Relaxed structures from a DFT study of Mo on C's site in C (Fd-3m)

They can include metastable forms and reference structures, such as a clean host or a free molecule. Learned potentials proposed many of the starting structures, and made any amorphous part.

A periodic cell (C127Mo, charge -2), relaxed in DD-RSH-CAM:
128
Lattice="7.1195 -7.1195 0 7.1195 0 7.1195 0 -7.1195 7.1195" pbc="T T T"
C 4.867 -3.975 1.329
C 3.14 -2.248 1.329
C 6.5 -5.617 1.503
C 1.508 -0.622 1.521
C 3.993 -4.888 2.23
C 2.224 -3.119 2.231
C 7.589 -8.495 2.273
C 5.739 -6.646 2.264
C 6.677 -7.556 3.118
C 4.867 -5.789 3.143
C 8.447 -5.787 3.118
C 3.111 -4.003 3.114
C 6.68 -3.976 3.142
C 1.323 -2.248 3.145
C 4.896 -2.22 3.115
C 3.14 -0.434 3.144
C 7.566 -10.23 4.007
C 9.343 -8.455 4.016
C 5.781 -8.448 4.008
C 4.001 -6.665 4.006
C 7.559 -6.671 4.006
C 2.224 -4.887 3.998
C 5.777 -4.889 4.014
C 4.002 -3.111 4.007
C 6.671 -9.341 4.897
C 4.891 -7.561 4.898
C 8.452 -7.561 4.898
C 3.14 -5.789 4.87
C 6.672 -5.781 4.898
C 10.231 -5.781 4.897
C 1.323 -3.974 4.869
C 4.896 -4.003 4.899
C 8.451 -4.001 4.897
C 3.111 -2.219 4.899
C 6.68 -2.247 4.871
C 4.867 -0.433 4.87
C 7.589 -11.966 5.741
C 2.26 -6.642 5.742
C 5.781 -10.23 5.79
C 9.343 -10.222 5.782
C 7.56 -8.45 5.788
C 11.113 -8.454 5.783
C 3.999 -8.448 5.79
C 5.78 -6.67 5.788
C 9.339 -6.671 5.787
C 4.009 -4.887 5.783
C 7.559 -4.891 5.788
C 5.777 -3.118 5.784
C 1.508 -5.6 6.493
C 6.5 -0.605 6.511
C 6.678 -11.121 6.681
C 4.891 -9.34 6.677
C 8.452 -9.34 6.677
C 3.11 -7.554 6.683
C 6.671 -7.561 6.677
C 10.231 -7.561 6.677
C 4.892 -5.781 6.677
C 8.452 -5.781 6.676
C 12.01 -5.786 6.681
C 3.139 -3.975 6.684
C 6.672 -4.001 6.677
C 10.23 -4.001 6.677
C 4.867 -2.247 6.685
C 8.446 -2.221 6.684
C 9.378 -11.969 7.538
C 12.86 -8.486 7.542
Mo 7.584 -13.79 7.567
C 5.74 -11.975 7.591
C 4.001 -10.232 7.573
C 7.559 -10.232 7.567
C 11.12 -10.23 7.56
C 2.259 -8.492 7.596
C 5.78 -8.45 7.567
C 9.339 -8.451 7.566
C 3.997 -6.671 7.567
C 7.559 -6.671 7.567
C 11.12 -6.671 7.567
C 5.78 -4.891 7.566
C 9.338 -4.892 7.567
C 7.559 -3.109 7.567
C 8.446 -11.121 8.45
C 6.672 -9.34 8.457
C 10.231 -9.341 8.456
C 4.892 -7.561 8.457
C 8.451 -7.561 8.456
C 12.01 -7.556 8.452
C 3.11 -5.787 8.451
C 6.671 -5.78 8.457
C 10.231 -5.781 8.457
C 4.891 -4.001 8.457
C 8.451 -4.002 8.457
C 6.678 -2.22 8.452
C 11.118 -12.013 9.344
C 5.777 -10.224 9.349
C 9.335 -10.231 9.344
C 12.901 -10.231 9.344
C 7.559 -8.45 9.346
C 11.117 -8.448 9.344
C 5.78 -6.671 9.346
C 9.338 -6.671 9.345
C 7.559 -4.891 9.346
C 9.38 -13.82 9.391
C 7.535 -11.976 9.382
C 4.009 -8.454 9.35
C 10.228 -11.122 10.235
C 8.451 -9.341 10.237
C 12.012 -9.339 10.235
C 6.671 -7.561 10.236
C 10.231 -7.561 10.236
C 4.891 -5.78 10.236
C 8.452 -5.781 10.235
C 6.671 -4.001 10.236
C 11.12 -13.797 11.128
C 9.335 -12.013 11.127
C 12.901 -12.013 11.126
C 7.554 -10.231 11.126
C 11.118 -10.23 11.127
C 5.777 -8.454 11.119
C 9.335 -8.448 11.126
C 7.559 -6.671 11.127
C 12.012 -11.122 12.018
C 10.228 -9.339 12.019
C 8.447 -7.554 12.016
C 6.677 -5.785 12.016
C 12.858 -13.815 12.868
C 11.118 -12.013 12.91
C 9.335 -10.23 12.909
C 7.535 -8.485 12.871
